Relaxed structures: BaCaTi2O6

In BaCaTi2O6, every Ba atom was replaced by Sr or Pb. Each began in the structure of BaCaTi2O6, and the atoms and the lattice relaxed within its symmetry.

PbCaTi2O6 (Pmm2), held on the lattice of BaCaTi2O6, relaxed in PBEsol (GPAW):
{"group": "Pmm2", "cell": {"a": 3.893, "b": 7.775, "c": 4.037}, "sites": [["Ca", "1d", 0.5, 0.5, 0.6575], ["O", "1a", 0, 0, 0.0304], ["O", "1b", 0, 0.5, 0.0279], ["O", "2g", 0, 0.2668, 0.5448], ["O", "2h", 0.5, 0.2559, 0.03], ["Pb", "1c", 0.5, 0, 0.6508], ["Ti", "2g", 0, 0.2557, 0.1018]]}
